Relaxed structures: KTaO3

Biaxial strain was applied to KTaO3 in the (001) plane. Positive strain is tensile. The atoms and the rest of the lattice relaxed, so that the only stress is the imposed one.

KTaO3 (Pm-3m), -1.2% biaxial strain in the (001) plane, relaxed in r2SCAN (VASP):
{"group": "P4/mmm", "cell": {"a": 3.948, "c": 4.014}, "sites": [["K", "1d", 0.5, 0.5, 0.5], ["O", "1b", 0, 0, 0.5], ["O", "2f", 0, 0.5, 0], ["Ta", "1a", 0, 0, 0]]}

KTaO3 (Pm-3m), -1.2% biaxial strain in the (001) plane, relaxed in PBE (SIESTA):
{"group": "P4/mmm", "cell": {"a": 3.973, "c": 4.039}, "sites": [["K", "1d", 0.5, 0.5, 0.5], ["O", "1b", 0, 0, 0.5], ["O", "2f", 0, 0.5, 0], ["Ta", "1a", 0, 0, 0]]}

KTaO3 (Pm-3m), -2.4% biaxial strain in the (001) plane, relaxed in r2SCAN (VASP):
{"group": "P4/mmm", "cell": {"a": 3.9, "c": 4.033}, "sites": [["K", "1d", 0.5, 0.5, 0.5], ["O", "1b", 0, 0, 0.5], ["O", "2f", 0, 0.5, 0], ["Ta", "1a", 0, 0, 0]]}

KTaO3 (Pm-3m), -3.6% biaxial strain in the (001) plane, relaxed in r2SCAN (VASP):
{"group": "P4/mmm", "cell": {"a": 3.852, "c": 4.053}, "sites": [["K", "1d", 0.5, 0.5, 0.5], ["O", "1b", 0, 0, 0.5], ["O", "2f", 0, 0.5, 0], ["Ta", "1a", 0, 0, 0]]}

KTaO3 (Pm-3m), -3.6% biaxial strain in the (001) plane, relaxed in PBE (SIESTA):
{"group": "P4/mmm", "cell": {"a": 3.876, "c": 4.078}, "sites": [["K", "1d", 0.5, 0.5, 0.5], ["O", "1b", 0, 0, 0.5], ["O", "2f", 0, 0.5, 0], ["Ta", "1a", 0, 0, 0]]}

KTaO3 (Pm-3m), -3.6% biaxial strain in the (001) plane, other dimensions held, relaxed in r2SCAN (VASP):
{"group": "P4/mmm", "cell": {"a": 3.852, "c": 3.996}, "sites": [["K", "1d", 0.5, 0.5, 0.5], ["O", "1b", 0, 0, 0.5], ["O", "2f", 0, 0.5, 0], ["Ta", "1a", 0, 0, 0]]}

KTaO3 (Pm-3m), -3.6% biaxial strain in the (001) plane, other dimensions held, relaxed in PBE (SIESTA):
{"group": "P4/mmm", "cell": {"a": 3.876, "c": 4.021}, "sites": [["K", "1d", 0.5, 0.5, 0.5], ["O", "1b", 0, 0, 0.5], ["O", "2f", 0, 0.5, 0], ["Ta", "1a", 0, 0, 0]]}
